Relaxed structures: IrRh6Zn

One point defect at a time was put into IrRh6Zn: Rh vacancy (next to 8 Rh and 4 Zn); Zn-on-Rh antisite (next to 2 Ir, 8 Rh and 2 Zn); Ir vacancy. The perfect cell has 32 atoms. Its lattice was held, and the atoms relaxed.

A neutral Rh vacancy (next to 8 Rh and 4 Zn) in IrRh6Zn (P4/mmm), 32-atom cell, relaxed in r2SCAN:
{"group": "I4/mmm", "cell": {"a": 7.602, "c": 15.23}, "sites": [["Ir", "8f", 0.25, 0.25, 0.25], ["Rh", "2a", 0, 0, 0], ["Rh", "4c", 0, 0.5, 0], ["Rh", "4d", 0, 0.5, 0.25], ["Rh", "4e", 0, 0, 0.2518], ["Rh", "16n", 0, 0.2495, 0.3734], ["Rh", "16n", 0, 0.2499, 0.1267], ["Zn", "8h", 0.2448, 0.2448, 0.5]]}

A neutral Zn-on-Rh antisite (next to 2 Ir, 8 Rh and 2 Zn) in IrRh6Zn (P4/mmm), 32-atom cell, relaxed in r2SCAN:
32
Lattice="7.6016 0 0 0 -7.6016 0 -3.8008 -3.8008 -7.6151" pbc="T T T"
Rh 3.801 -11.383 -7.607
Rh 3.801 -7.621 -7.607
Rh 0 -9.502 -5.732
Zn 3.801 -9.502 -5.717
Rh -1.888 -7.587 -5.735
Rh 1.888 -7.587 -5.735
Rh 0 -5.701 -5.732
Rh 3.801 -5.701 -5.736
Rh -1.888 -3.816 -5.735
Rh 1.888 -3.816 -5.735
Rh 0 -7.594 -3.794
Rh 3.801 -7.622 -3.828
Zn 1.903 -5.701 -3.803
Zn 5.698 -5.701 -3.803
Rh 0 -3.809 -3.794
Rh 3.801 -3.78 -3.828
Zn -1.884 -1.9 -3.802
Zn 1.884 -1.9 -3.802
Rh 1.895 -7.601 -1.879
Rh 5.707 -7.601 -1.879
Rh 0 -5.701 -1.868
Rh 3.801 -5.701 -1.902
Rh 1.895 -3.801 -1.879
Rh 5.707 -3.801 -1.879
Rh 0 -1.9 -1.875
Rh 3.801 -1.9 -1.876
Rh 3.801 -7.594 -0.011
Ir 1.914 -5.701 -0.009
Ir 5.688 -5.701 -0.009
Rh 3.801 -3.808 -0.011
Ir 1.897 -1.9 -0.005
Ir 5.705 -1.9 -0.005

A neutral Ir vacancy in IrRh6Zn (P4/mmm), 32-atom cell, relaxed in r2SCAN:
{"group": "I4/mmm", "cell": {"a": 7.602, "c": 15.23}, "sites": [["Ir", "2a", 0, 0, 0], ["Ir", "4c", 0, 0.5, 0], ["Rh", "8f", 0.25, 0.25, 0.25], ["Rh", "8h", 0.2462, 0.2462, 0.5], ["Rh", "16n", 0, 0.2487, 0.3779], ["Rh", "16n", 0, 0.2489, 0.1238], ["Zn", "4d", 0, 0.5, 0.25], ["Zn", "4e", 0, 0, 0.252]]}
